Crystal record: Ba2AsTaO6 (Pmm2)

Ba2AsTaO6 was derived from Pb2BiTaO6 (Pmm2; itself made from PbTiO3 by substitution) by replacing Pb by Ba, then replacing Bi by As.

Structure relaxed by PBEsol in the program VASP. Relaxed separately: the machine-learned potential MACE-MPA-0.

Computing times, on virtual CPUs of a shared Intel Xeon server
Method | k-points | One run
PBEsol (VASP) | 6×3×5 | 93 s on 1 CPU
SCAN (VASP) | 6×3×5 | 5.2 min on 1 CPU
HSE06 (VASP) | 4×2×3 | 4.7 min on 6 CPUs
MACE-MPA-0 | n/a | under 1 s on 1 CPU
One run is the wall time to compute the 10-atom cell from scratch, at fixed geometry with those k-points, plus any analysis of its bands, orbitals and charges, which differs between methods.

The cell's proportions changed by 37% as it relaxed. A machine-learned potential finds that this structure, once disturbed, distorts and gains at least 31 meV per atom.

The crystal is orthorhombic (Pmm2). Its primitive cell in JSON:
{"lattice_angstrom": [[4.0729, 0.0, 0.0], [0.0, 8.3494, 0.0], [0.0, 0.0, 4.1387]], "species": ["O", "O", "O", "O", "O", "O", "Ta", "Ba", "Ba", "As"], "fractional": [[0.5, 0.7671, 0.4436], [0.0, 0.0, 0.4601], [0.5, 0.0, 0.9519], [0.5, 0.2329, 0.4436], [0.0, 0.5, 0.4721], [0.5, 0.5, 0.016], [0.5, 0.0, 0.4674], [0.0, 0.7325, 0.9593], [0.0, 0.2675, 0.9593], [0.5, 0.5, 0.4464]]}

Ta has 6 O at 1.95 to 2.13 Å; As has 6 O at 1.78 to 2.36 Å.

At 0 K, PBEsol finds it unstable, with imaginary vibration at the zone centre (down to 341i cm⁻¹).

Property | PBEsol | MACE-MPA-0
Formation energy (eV/atom) | −2.613 | −2.644
Volume per atom (Å³) | 14.07 | 15.19
Highest TO phonon at Γ (cm⁻¹) | 691 | 681

It has no band gap in PBEsol.